Tetragonal Ag2InSbO5 from first principles

Ag2InSbO5 was modelled from Ag2InNbO5 (P4mm; itself made from Na2Hf2O5 by substitution) by replacing Nb by Sb.

We optimised the atoms and lattice with plane-wave r2SCAN in VASP, keeping the symmetry. For comparison we relaxed it with PBE (VASP) and the machine-learned potential CHGNet 0.3.0.

Computing times, on virtual CPUs of a shared server
Method | k-points | One run
r2SCAN (VASP) | 8×8×4 | 3.8 min on 1 CPU
PBE (VASP) | 8×8×4 | 95 s on 1 CPU
r2SCAN+rVV10 (VASP) | 8×8×4 | 8.7 min on 1 CPU
CHGNet 0.3.0 | n/a | under 1 s on 1 CPU
One run is the wall time to compute the 9-atom cell from scratch, at fixed geometry with those k-points, plus any analysis of its bands, orbitals and charges, which differs between methods.

A machine-learned potential finds that this structure, once disturbed, distorts and gains at least 120 meV per atom. The density of states is a broadened average over interpolated bands, and can be 20% or more from the value at the Fermi level itself.

Formation energy (eV/atom): r2SCAN gives −0.852, PBE gives −0.683
Volume per atom (Å³): r2SCAN gives 14.41, PBE gives 15.05, CHGNet 0.3.0 gives 15.06
Bulk modulus (GPa): CHGNet 0.3.0 gives 86
Density of states at E_F (states/eV per atom): r2SCAN gives 0.48, PBE gives 0.54

It has no band gap in r2SCAN, and the states at the Fermi level are mainly O p and Ag d.

At 0 K, CHGNet 0.3.0 finds it unstable, with imaginary vibration in a supercell of 36 atoms (down to 56i cm⁻¹).

data_Ag2InSbO5
_symmetry_space_group_name_H-M 'P4mm'
_symmetry_Int_Tables_number 99
_cell_length_a 3.98
_cell_length_b 3.98
_cell_length_c 8.19
_cell_angle_alpha 90
_cell_angle_beta 90
_cell_angle_gamma 90
loop_
_atom_site_label
_atom_site_fract_x
_atom_site_fract_y
_atom_site_fract_z
O1 0 0.5 0.2008
O2 0 0.5 0.8059
O3 0.5 0.5 0.5218
Sb1 0.5 0.5 0.753
Ag1 0 0 0.027
Ag2 0 0 0.4237
In1 0.5 0.5 0.2612